Ti4PdPt3Si4 (P-43m)

This crystal was derived from TiPtGe (F-43m) by replacing 25% of the Pt by Pd in an ordered pattern, then replacing Ge by Si.

How was it computed?
VASP relaxed the cell in PBEsol, with PBE PAW potentials (Si, Ti_sv, Pd, Pt), a 500 eV cutoff, Gaussian smearing of 0.02 eV. That geometry also served for the hybrid PBE0 (VASP). A copy was also relaxed with the machine-learned potential PET-MAD-S 1.6.

Computing times, on virtual CPUs of a shared Intel Xeon server
Method | k-points | One run
PBEsol (VASP) | 5×5×5 | not given
GLLB-SC (GPAW) | 5×5×5 | 3.6 min on 2 CPUs
PBE0 (VASP) | 3×3×3 | not given
PET-MAD-S 1.6 | n/a | under 1 s on 1 CPU
One run is the wall time to compute the 12-atom cell from scratch, at fixed geometry with those k-points, plus any analysis of its bands, orbitals and charges, which differs between methods.

Spin-orbit coupling is left out of the properties listed below, though the crystal holds Pt.

Where are the atoms?
The crystal is cubic (P-43m). Its primitive cell in fractional coordinates:
a, b, c = 5.833, 5.833, 5.833 Å; α, β, γ = 90°, 90°, 90°
Ti 0.0015 0.9985 0.9985
Ti 0.4985 0.9985 0.5015
Ti 0.4985 0.5015 0.9985
Ti 0.0015 0.5015 0.5015
Si 0.5002 0.4998 0.4998
Si 0.9998 0.4998 0.0002
Si 0.9998 0.0002 0.4998
Si 0.5002 0.0002 0.0002
Pd 0.25 0.75 0.75
Pt 0.75 0.75 0.25
Pt 0.75 0.25 0.75
Pt 0.25 0.25 0.25

What is known of its stability?
At 0 K, PBEsol finds no imaginary vibration at the zone centre.

What does the calculation predict?
Property | PBEsol | PBE0 | PET-MAD-S 1.6
Band gap (eV) | 0.88 | 2.29 | n/a
Formation energy (eV/atom) | −0.917 | n/a | −0.942
Volume per atom (Å³) | 16.54 | n/a | 16.75
Bulk modulus (GPa) | 175 | n/a | 175
Harmonic-mean electron mass (m_e) | 0.512 | n/a | n/a

In PBEsol the gap is direct; the valence edge is mainly Ti d; the conduction edge is mainly Ti d.